Relaxed structures: HfTiS4

One point defect at a time was put into a sheet of HfTiS4: Ti vacancy; Hf-on-Ti antisite. The perfect cell has 36 atoms. Its lattice was held, and the atoms relaxed.

A neutral Ti vacancy in a sheet of HfTiS4, 36-atom cell, spin-polarized, relaxed in PBE (Quantum ESPRESSO):
35
Lattice="6.1308 10.6366 0 -12.2615 0 0 0 0 15.917" pbc="T T F"
S 0.893 1.773 6.239
S 1.109 5.426 6.419
S -5.022 8.757 6.419
S -2.211 0.01 6.477
S -2.211 3.535 6.477
S -2.096 7.029 6.528
S 4.034 7.153 6.528
S -5.122 1.773 6.647
S -5.086 5.241 6.575
S 1.044 8.941 6.575
S -8.218 3.632 6.725
S -2.087 10.55 6.725
Hf -12.225 0.026 7.707
Hf 0.037 3.52 7.707
Ti -3.065 1.773 7.959
Ti -3.065 5.301 7.959
Ti 3.065 5.347 7.959
Hf -6.131 7.091 7.959
Hf 0 7.091 7.959
Ti -3.065 8.835 7.959
Ti 3.065 8.882 7.959
Hf -6.167 0.026 8.21
Hf -6.167 3.52 8.21
S 2.087 3.632 9.193
S -4.044 10.55 9.193
S -1.009 1.773 9.27
S -1.044 5.241 9.342
S 5.086 8.941 9.342
S -3.919 0.01 9.44
S -3.919 3.535 9.44
S -4.034 7.029 9.389
S 2.096 7.153 9.389
S -7.24 5.426 9.498
S -1.109 8.757 9.498
S -7.024 1.773 9.678

A neutral Hf-on-Ti antisite in a sheet of HfTiS4, 36-atom cell, relaxed in PBE (Quantum ESPRESSO):
36
Lattice="6.1308 10.6366 0 -12.2615 0 0 0 0 15.917" pbc="T T F"
S -5.038 1.773 6.512
S 1.007 1.773 6.471
S -2.123 3.548 6.543
S -8.196 3.616 6.517
S -5.036 5.326 6.507
S 1.085 5.325 6.507
S -2.107 7.08 6.546
S 4.024 7.102 6.546
S -5.046 8.857 6.507
S 1.095 8.856 6.507
S -2.065 10.566 6.517
S 4.008 10.634 6.543
Hf -9.196 1.773 7.959
Ti -3.065 1.773 7.959
Hf -6.105 3.559 7.964
Hf -0.025 3.559 7.953
Ti -3.065 5.318 7.959
Ti 3.065 5.348 7.959
Hf -6.131 7.091 7.959
Hf 0 7.091 7.959
Ti -3.065 8.834 7.959
Ti 3.065 8.864 7.959
Hf 0.025 10.623 7.964
Hf 6.105 10.623 7.953
S -7.138 1.773 9.446
S -1.092 1.773 9.405
S -4.008 3.548 9.374
S 2.065 3.616 9.4
S -7.216 5.325 9.41
S -1.095 5.326 9.41
S -4.024 7.08 9.371
S 2.107 7.102 9.371
S -1.085 8.857 9.41
S 5.036 8.856 9.41
S -4.065 10.566 9.4
S 2.123 10.634 9.374
